Relaxed structures: Ti2W2Co2NiPt

Biaxial strain was applied to Ti2W2Co2NiPt in the (001) plane. Positive strain is tensile. Indices refer to the conventional cell of the ordered crystal (Cmmm). The atoms and the rest of the lattice relaxed, so that the only stress is the imposed one.

Ti2W2Co2NiPt (Cmmm), -1% biaxial strain in the (001) plane, relaxed in r2SCAN (VASP):
{"group": "Cmmm", "cell": {"a": 7.267, "b": 7.476, "c": 3.944}, "sites": [["Co", "4h", 0.2487, 0.5, 0.5], ["Ni", "2b", 0, 0.5, 0], ["Pt", "2a", 0, 0, 0], ["Ti", "4e", 0.25, 0.25, 0], ["W", "4j", 0, 0.2663, 0.5]]}

Ti2W2Co2NiPt (Cmmm), -1% biaxial strain in the (001) plane, relaxed in PBEsol (VASP):
{"group": "Cmmm", "cell": {"a": 7.23, "b": 7.425, "c": 3.918}, "sites": [["Co", "4h", 0.2492, 0.5, 0.5], ["Ni", "2b", 0, 0.5, 0], ["Pt", "2a", 0, 0, 0], ["Ti", "4e", 0.25, 0.25, 0], ["W", "4j", 0, 0.2664, 0.5]]}

Ti2W2Co2NiPt (Cmmm), -0.5% biaxial strain in the (001) plane, relaxed in r2SCAN (VASP):
{"group": "Cmmm", "cell": {"a": 7.304, "b": 7.514, "c": 3.919}, "sites": [["Co", "4h", 0.2481, 0.5, 0.5], ["Ni", "2b", 0, 0.5, 0], ["Pt", "2a", 0, 0, 0], ["Ti", "4e", 0.25, 0.25, 0], ["W", "4j", 0, 0.2665, 0.5]]}

Ti2W2Co2NiPt (Cmmm), -0.5% biaxial strain in the (001) plane, relaxed in PBEsol (VASP):
{"group": "Cmmm", "cell": {"a": 7.266, "b": 7.463, "c": 3.893}, "sites": [["Co", "4h", 0.2485, 0, 0.5], ["Ni", "2a", 0, 0, 0], ["Pt", "2b", 0, 0.5, 0], ["Ti", "4e", 0.25, 0.25, 0], ["W", "4j", 0, 0.2335, 0.5]]}

Ti2W2Co2NiPt (Cmmm), +0.5% biaxial strain in the (001) plane, relaxed in r2SCAN (VASP):
{"group": "Cmmm", "cell": {"a": 7.377, "b": 7.589, "c": 3.868}, "sites": [["Co", "4h", 0.2468, 0, 0.5], ["Ni", "2a", 0, 0, 0], ["Pt", "2b", 0, 0.5, 0], ["Ti", "4e", 0.25, 0.25, 0], ["W", "4j", 0, 0.2333, 0.5]]}

Ti2W2Co2NiPt (Cmmm), +0.5% biaxial strain in the (001) plane, relaxed in PBEsol (VASP):
{"group": "Cmmm", "cell": {"a": 7.339, "b": 7.538, "c": 3.842}, "sites": [["Co", "4h", 0.2472, 0.5, 0.5], ["Ni", "2b", 0, 0.5, 0], ["Pt", "2a", 0, 0, 0], ["Ti", "4e", 0.25, 0.25, 0], ["W", "4j", 0, 0.2666, 0.5]]}

Ti2W2Co2NiPt (Cmmm), +1% biaxial strain in the (001) plane, relaxed in r2SCAN (VASP):
{"group": "Cmmm", "cell": {"a": 7.414, "b": 7.627, "c": 3.842}, "sites": [["Co", "4h", 0.2462, 0, 0.5], ["Ni", "2a", 0, 0, 0], ["Pt", "2b", 0, 0.5, 0], ["Ti", "4e", 0.25, 0.25, 0], ["W", "4j", 0, 0.2332, 0.5]]}

Ti2W2Co2NiPt (Cmmm), +1% biaxial strain in the (001) plane, relaxed in PBEsol (VASP):
{"group": "Cmmm", "cell": {"a": 7.376, "b": 7.575, "c": 3.816}, "sites": [["Co", "4h", 0.2466, 0, 0.5], ["Ni", "2a", 0, 0, 0], ["Pt", "2b", 0, 0.5, 0], ["Ti", "4e", 0.25, 0.25, 0], ["W", "4j", 0, 0.2332, 0.5]]}

Ti2W2Co2NiPt (Cmmm), +1% biaxial strain in the (001) plane, other dimensions held, relaxed in r2SCAN (VASP):
{"group": "Cmmm", "cell": {"a": 7.414, "b": 7.627, "c": 3.893}, "sites": [["Co", "4h", 0.2465, 0, 0.5], ["Ni", "2a", 0, 0, 0], ["Pt", "2b", 0, 0.5, 0], ["Ti", "4e", 0.25, 0.25, 0], ["W", "4j", 0, 0.2331, 0.5]]}

Ti2W2Co2NiPt (Cmmm), +1% biaxial strain in the (001) plane, other dimensions held, relaxed in PBEsol (VASP):
{"group": "Cmmm", "cell": {"a": 7.376, "b": 7.575, "c": 3.867}, "sites": [["Co", "4h", 0.247, 0, 0.5], ["Ni", "2a", 0, 0, 0], ["Pt", "2b", 0, 0.5, 0], ["Ti", "4e", 0.25, 0.25, 0], ["W", "4j", 0, 0.2332, 0.5]]}
